Relaxed structures: Ti2IrGe2

Films of Ti2IrGe2 were cut with (001) or (100) faces. Each has the bulk's composition, and bare surfaces. Indices refer to the conventional cell of the ordered crystal (C2/m). The in-plane lattice was held at the bulk's, and all atoms relaxed.

Ti2IrGe2 (C2/m), relaxed in PBEsol:
{"group": "C2/m", "cell": {"a": 9.603, "b": 3.929, "c": 9.257, "beta": 115.39}, "sites": [["Ge", "4i", 0.0529, 0.5, 0.3914], ["Ge", "4i", 0.1409, 0.5, 0.0496], ["Ir", "4i", 0.2123, 0.5, 0.8206], ["Ti", "4i", 0.0086, 0, 0.1791], ["Ti", "4i", 0.1758, 0, 0.6132]]}

The (001) surface of Ti2IrGe2 (C2/m), 8.4 Å film, relaxed in r2SCAN:
10
Lattice="3.9184 0 0 -1.9592 4.819 0 0 0 19.5457" pbc="T T F"
Ge 1.959 2.832 6.283
Ti 0 0.772 6.65
Ir 1.959 1.182 8.19
Ti 0 3.345 8.184
Ge 0 0.339 9.43
Ge 1.959 2.809 10.116
Ir 0 1.966 11.356
Ti 0 4.622 11.362
Ti 1.959 2.376 12.896
Ge 0 0.316 13.263

The (001) surface of Ti2IrGe2 (C2/m), 8.4 Å film, relaxed in PBEsol:
10
Lattice="3.9289 0 0 -1.9644 4.8013 0 0 0 19.5457" pbc="T T F"
Ge 1.964 2.851 6.342
Ti 0 0.766 6.695
Ir 1.964 1.182 8.214
Ti 0 3.329 8.232
Ge 0 0.336 9.418
Ge 1.964 2.8 10.128
Ir 0 1.954 11.331
Ti 0 4.609 11.313
Ti 1.964 2.37 12.85
Ge 0 0.285 13.204

The (100) surface of Ti2IrGe2 (C2/m), 8.7 Å film, relaxed in r2SCAN:
20
Lattice="9.4312 0 0 0 3.9184 0 0 0 21.0205" pbc="T T F"
Ir 8.835 0 6.69
Ge 1.938 0 6.887
Ti 7.157 1.959 7.052
Ge 5.468 0 8.03
Ti 0.359 1.959 8.241
Ti 3.519 1.959 8.311
Ge 7.958 0 8.934
Ge 1.824 0 9.397
Ti 6.439 1.959 9.837
Ir 4.182 0 10.184
Ir 2.106 1.959 10.836
Ti 9.28 0 11.184
Ge 4.464 1.959 11.624
Ge 7.761 1.959 12.087
Ti 2.77 0 12.709
Ti 5.929 0 12.779
Ge 0.821 1.959 12.99
Ti 8.562 0 13.969
Ge 4.35 1.959 14.133
Ir 6.885 1.959 14.331

The (100) surface of Ti2IrGe2 (C2/m), 8.7 Å film, relaxed in PBEsol:
20
Lattice="9.2561 0 0 0 3.9289 0 0 0 21.0205" pbc="T T F"
Ir 8.665 0 6.69
Ge 1.923 0 6.879
Ti 7.024 1.964 7.085
Ge 5.352 0 8.018
Ti 0.334 1.964 8.264
Ti 3.463 1.964 8.339
Ge 7.81 0 8.948
Ge 1.78 0 9.381
Ti 6.312 1.964 9.834
Ir 4.115 0 10.204
Ir 2.057 1.964 10.816
Ti 9.116 0 11.186
Ge 4.391 1.964 11.64
Ge 7.617 1.964 12.072
Ti 2.708 0 12.682
Ti 5.837 0 12.756
Ge 0.819 1.964 13.002
Ti 8.404 0 13.935
Ge 4.248 1.964 14.142
Ir 6.763 1.964 14.33
